Trigonal Sc4Sb2BiP from first principles

Sc4Sb2BiP was built from Hf4Sb2AsP (P-3m1) by replacing Hf by Sc, then replacing As by Bi.

r2SCAN: meta-GGA DFT (our DFT code), gave the structure
PBEsol: plane-wave DFT (our DFT code), relaxed for itself
MACE-MPA-0: machine-learned potential, relaxed for itself
BEEF-vdW: plane-wave DFT (VASP), relaxed for itself

Computing times, on virtual CPUs of a shared Intel Xeon server
Method | k-points | One run
r2SCAN (our DFT code) | 11×11×3 | 2.3 min on 1 CPU
PBEsol (our DFT code) | 11×11×3 | 1.8 min on 1 CPU
BEEF-vdW (VASP) | 11×11×3 | not given
r2SCAN+SOC (our DFT code) | 11×11×3 | 2.6 min on 2 CPUs
HSE06 (our DFT code) | 9×9×3 | 3.5 min on 6 CPUs
HISS (our DFT code) | 9×9×3 | 4.9 min on 6 CPUs
MACE-MPA-0 | n/a | under 1 s on 1 CPU
One run is the wall time to compute the 8-atom cell from scratch, at fixed geometry with those k-points, plus any analysis of its bands, orbitals and charges, which differs between methods.

The formation energy's elemental references include orthorhombic P. BEEF-vdW is a GGA with nonlocal correlation for dispersion forces, fitted with surface chemistry in mind. The density of states is a broadened average over interpolated bands, and can be 20% or more from the value at the Fermi level itself.

The crystal is trigonal (P-3m1). Its primitive cell in POSCAR format:
Sc4Sb2BiP
1.0
4.0521 0 0
-2.026 3.5092 0
0 0 13.6113
P Bi Sb Sc
1 1 2 4
Direct
0 0 0.5
0 0 0
0.3333 0.6667 0.737
0.6667 0.3333 0.263
0.3333 0.6667 0.1341
0.6667 0.3333 0.8659
0.3333 0.6667 0.397
0.6667 0.3333 0.603

Property | r2SCAN | PBEsol | MACE-MPA-0 | BEEF-vdW
Formation energy (eV/atom) | −1.180 | −1.040 | −0.985 | −0.951
Volume per atom (Å³) | 24.19 | 23.30 | 24.20 | 24.53
Bulk modulus (GPa) | 76 | 77 | 69 | n/a
Density of states at E_F (states/eV per atom) | 0.21 | 0.26 | n/a | 0.26
Shear modulus (GPa) | 45 | 40 | 40 | n/a
Debye temperature from elasticity (K) | 322 | 303 | 304 | n/a
Highest phonon at Γ (cm⁻¹) | n/a | 287 | 275 | n/a

It has no band gap in r2SCAN, and the states at the Fermi level are mainly Sc d. It has none in HSE06 or HISS either.

At 0 K, PBEsol finds no imaginary vibration at the zone centre.